Relaxed structures: MoCr2Ge

Hydrostatic pressure was applied to MoCr2Ge. The atoms and the lattice relaxed at each pressure.

MoCr2Ge (Ama2), at 3 GPa, relaxed in r2SCAN (VASP):
{"group": "Ama2", "cell": {"a": 4.64, "b": 6.633, "c": 6.645}, "sites": [["Cr", "4a", 0, 0, 0.6313], ["Cr", "4b", 0.25, 0.1275, 0.2508], ["Ge", "4b", 0.25, 0.2628, 0.8785], ["Mo", "4b", 0.25, 0.3746, 0.4996]]}

MoCr2Ge (Ama2), at 3 GPa, relaxed in PBEsol (VASP):
{"group": "Ama2", "cell": {"a": 4.624, "b": 6.599, "c": 6.614}, "sites": [["Cr", "4a", 0, 0, 0.6308], ["Cr", "4b", 0.25, 0.1274, 0.251], ["Ge", "4b", 0.25, 0.2622, 0.8784], ["Mo", "4b", 0.25, 0.3745, 0.4999]]}

MoCr2Ge (Ama2), at 6 GPa, relaxed in r2SCAN (VASP):
{"group": "Ama2", "cell": {"a": 4.624, "b": 6.608, "c": 6.62}, "sites": [["Cr", "4a", 0, 0, 0.6312], ["Cr", "4b", 0.25, 0.1274, 0.2508], ["Ge", "4b", 0.25, 0.2628, 0.8786], ["Mo", "4b", 0.25, 0.3745, 0.4997]]}

MoCr2Ge (Ama2), at 6 GPa, relaxed in PBEsol (VASP):
{"group": "Ama2", "cell": {"a": 4.608, "b": 6.574, "c": 6.589}, "sites": [["Cr", "4a", 0, 0, 0.6308], ["Cr", "4b", 0.25, 0.1273, 0.251], ["Ge", "4b", 0.25, 0.2622, 0.8785], ["Mo", "4b", 0.25, 0.3744, 0.4999]]}

MoCr2Ge (Ama2), at 9 GPa, relaxed in r2SCAN (VASP):
{"group": "Ama2", "cell": {"a": 4.607, "b": 6.584, "c": 6.596}, "sites": [["Cr", "4a", 0, 0, 0.6311], ["Cr", "4b", 0.25, 0.1273, 0.2508], ["Ge", "4b", 0.25, 0.2628, 0.8786], ["Mo", "4b", 0.25, 0.3744, 0.4997]]}

MoCr2Ge (Ama2), at 9 GPa, relaxed in PBEsol (VASP):
{"group": "Ama2", "cell": {"a": 4.592, "b": 6.55, "c": 6.566}, "sites": [["Cr", "4a", 0, 0, 0.6307], ["Cr", "4b", 0.25, 0.1272, 0.251], ["Ge", "4b", 0.25, 0.2623, 0.8785], ["Mo", "4b", 0.25, 0.3744, 0.5]]}
